Cubic TaWRuGa from first principles

This crystal was derived from TaWRuAl (F-43m; itself made from TaRu2Al by substitution) by replacing Al by Ga.

Structure relaxed by PBEsol in a DFT program. Relaxed separately: the machine-learned potential MACE-MPA-0.

Computing times, on virtual CPUs of a shared Intel Xeon (Granite Rapids) server
Method | k-points | Work | Runs | Total CPU time
PBEsol | 11×11×11 | 4 cells of 4 atoms, relaxed, some with phonons, elastic constants, plasma energy and resistivity | 72 | 6.3 h
r2SCAN | 11×11×11 | 4 cells of 4 atoms, relaxed, some with phonons, elastic constants and resistivity | 47 | 61 h
MACE-MPA-0 | n/a | 4 cells of 4 atoms, relaxed, some with phonons and elastic constants | 58 | 0.4 min
This crystal was computed as one of a series. A total includes any relaxation, mostly from another method's geometry, and further runs for band edges, spin states, other properties or references, whose cells and meshes can differ.

The plasma energy is the unscreened one, from the bands' slopes on the Fermi surface, which was sampled on a fine grid of its own, and not on the k-mesh. It is not the plasmon's energy, which is shifted by transitions between bands. Among metals that have been measured, Drude fits to optical data mostly come within 10% of such values for simple and noble metals. They are up to about 40% lower for transition metals and their compounds, and lower still for strongly correlated ones. Spin-orbit coupling can matter with Ta and W: in tests on metals with 5d elements, it lowered the plasma energy by 5% typically and 17% at most. The resistivity is only the part that phonons cause in a perfect, ordered crystal, by the Boltzmann equation with harmonic phonons and no thermal expansion. In tests, half of 39 compounds measured 1.2 to 2 times PBEsol's, in part from their defects. A third measured more, carbides often several times as much, and a few somewhat less. Spin-orbit coupling is left out, and can matter with Ta or W: in tests with Ta, W, Re, Ir and Pt, leaving it out put the resistivity 4 to 36% low. With a mean free path under about 3 nm a real metal's resistivity begins to saturate. That is left out, and may be why PBEsol puts titanium's and vanadium's about 25% high.

The crystal is cubic (F-43m). Its primitive cell in JSON:
{"lattice_angstrom": [[0.0, 3.1208, 3.1208], [3.1208, 0.0, 3.1208], [3.1208, 3.1208, 0.0]], "species": ["Ga", "Ru", "Ta", "W"], "fractional": [[0.5, 0.5, 0.5], [0.25, 0.25, 0.25], [0.0, 0.0, 0.0], [0.75, 0.75, 0.75]]}

At 0 K, PBEsol finds no imaginary vibration in a supercell of 108 atoms.

Method | Formation energy (eV/atom) | Volume per atom (Å³) | Resistivity from phonons at 300 K (mean over directions), in μΩ cm | Drude plasma energy (mean over directions), in eV
PBEsol | −0.012 | 15.20 | 43.9 | 4.63
MACE-MPA-0 | −0.024 | 15.70 | n/a | n/a

It has no band gap in PBEsol, and the states at the Fermi level are mainly W d and Ru d.